Relaxed structures: Nb5Se4

One point defect at a time was put into Nb5Se4: Nb-on-Se antisite; Nb vacancy (12-fold site); Nb interstitial. The perfect cell has 27 atoms. Its lattice was held, and the atoms relaxed.

A neutral Nb-on-Se antisite in Nb5Se4 (I4/m), 27-atom cell, relaxed in PBEsol (VASP):
27
Lattice="4.9284 4.9284 5.0981 -4.9284 4.9284 5.0981 4.9284 -4.9284 5.0981" pbc="T T T"
Se 2.806 -0.564 3.37
Se 0.575 2.776 3.367
Nb -1.25 1.939 5.039
Nb 4.919 -4.908 5.092
Nb 1.921 1.275 5.074
Se 4.368 2.187 5.059
Se -2.132 4.389 5.086
Se 2.836 -0.543 6.753
Nb 0.017 0.008 6.754
Se 0.591 2.806 6.815
Nb 6.209 3.01 6.772
Nb -2.999 6.198 6.773
Nb 3.578 -3.063 6.879
Nb 3.003 3.719 6.87
Nb 7.945 -1.249 8.432
Nb -1.261 1.895 8.44
Se 4.4 2.112 8.449
Nb 1.286 8.019 8.428
Nb 1.923 1.269 8.481
Nb 4.938 4.91 8.483
Nb 1.77 5.475 8.98
Se 7.083 0.555 10.19
Se 0.533 2.786 10.181
Nb 6.214 3.01 10.172
Nb 3.081 3.547 10.173
Se 2.138 5.461 11.792
Se 4.439 2.082 11.929

A neutral Nb vacancy (12-fold site) in Nb5Se4 (I4/m), 27-atom cell, relaxed in PBEsol (VASP):
{"group": "I4/m", "cell": {"a": 9.857, "c": 10.196}, "sites": [["Nb", "4e", 0, 0, 0.3363], ["Nb", "8h", 0.1299, 0.1962, 0.5], ["Nb", "16i", 0.1306, 0.1946, 0.1692], ["Se", "8h", 0.0576, 0.7265, 0], ["Se", "16i", 0.0575, 0.7168, 0.334]]}

A neutral Nb interstitial in Nb5Se4 (I4/m), 27-atom cell, relaxed in PBEsol (VASP):
28
Lattice="4.9284 4.9284 5.0981 -4.9284 4.9284 5.0981 4.9284 -4.9284 5.0981" pbc="T T T"
Se 2.815 -0.554 3.395
Se 0.527 2.737 3.398
Nb 1.924 1.236 5.09
Nb -1.339 1.866 5.09
Se 4.229 2.381 5.09
Se -2.159 4.331 5.09
Nb 3.68 -3.011 6.758
Se 2.815 -0.554 6.785
Se 0.527 2.737 6.783
Nb 6.152 2.98 6.786
Nb 2.939 3.677 6.805
Nb -3.019 6.15 6.785
Se 2.183 5.466 8.338
Nb 7.867 -1.251 8.474
Nb 1.909 1.221 8.494
Nb -1.249 1.917 8.521
Se 4.346 2.133 8.484
Nb 4.933 4.901 8.491
Nb 1.223 7.908 8.493
Nb -0.002 0.024 10.188
Se 7.042 0.564 10.188
Se 0.555 2.783 10.188
Nb 6.192 2.999 10.188
Nb 3.035 3.646 10.188
Nb 0.636 5.342 10.188
Se 4.346 2.133 11.893
Nb 4.933 4.901 11.886
Se 2.183 5.466 12.039
